Crystal record: Mn6InGa3Al2 (Cm)

Mn6InGa3Al2 was modelled from Mn3Ga2Al (Cmmm) by replacing 25% of the Ga by In in an ordered pattern.

How was it computed?
VASP relaxed the cell in r2SCAN, with PBE PAW potentials (Al, Mn_pv, Ga_d, In_d), a 500 eV cutoff, Gaussian smearing of 0.1 eV. A copy was also relaxed with PBEsol (VASP).

Computing times, on virtual CPUs of a shared Intel Xeon server
Method | k-points | One run
r2SCAN (VASP) | 6×6×5 | not given
PBEsol (VASP) | 6×6×5 | not given
PBEsol+DMFT (w2dynamics) | 6×6×6 | 7.4 min on 16 CPUs
One run is the wall time to compute the 12-atom cell from scratch, at fixed geometry with those k-points, plus any analysis of its bands, orbitals and charges, which differs between methods. DMFT's k-points and times are for primitive cells, which can have fewer atoms, and one run covers its bands and all the iterations of its loop.

r2SCAN tends to overstate a metal's moments. The formation energy's elemental references include antiferromagnetic fcc Mn. The spins were started parallel, and another order may lie lower.

Where are the atoms?
The crystal is monoclinic (Cm). Its primitive cell in POSCAR format:
Mn6InGa3Al2
1.0
3.9354 0.0036 3.8034
-3.9354 -0.0036 3.8034
1.9623 -5.8606 0
Al Mn In Ga
2 6 1 3
Direct
0.5006 0.9994 0.0082
0.9965 0.5035 0.0016
0.992 0.995 0.0054
0.505 0.508 0.0054
0.1606 0.8238 0.3276
0.6762 0.3394 0.3276
0.3329 0.667 0.6679
0.833 0.1671 0.6679
0.3333 0.1667 0.667
0.8319 0.6681 0.6709
0.6705 0.8295 0.3286
0.1676 0.3324 0.3219

What is known of its stability?
At 0 K, the machine-learned potential MACE-MPA-0 finds no imaginary vibration in a supercell of 48 atoms. Its r2SCAN energy of mixing from Mn3Ga2Al and Mn3In2Al in the Cmmm structure is +30 meV/atom.

What does the calculation predict?
Property | Method and value
Formation energy (eV/atom) | r2SCAN gives −0.176, PBEsol gives −0.091
Spin moment per atom (μB) | r2SCAN gives 1.61, PBEsol gives 1.21
Volume per atom (Å³) | r2SCAN gives 14.62, PBEsol gives 13.37

It has no band gap in r2SCAN, and the states at the Fermi level are mainly Mn d. Dynamical mean-field theory (PBEsol+DMFT in w2dynamics; U = 6 eV and J = 0.76 eV on Mn d) describes the paramagnet at 600 K. Such results depend on U and J. The paramagnet is a bad metal, in which d electrons of Mn scatter too strongly to form quasiparticles, so it has no mass enhancement. It has unscreened d moments of up to 3.0 μB.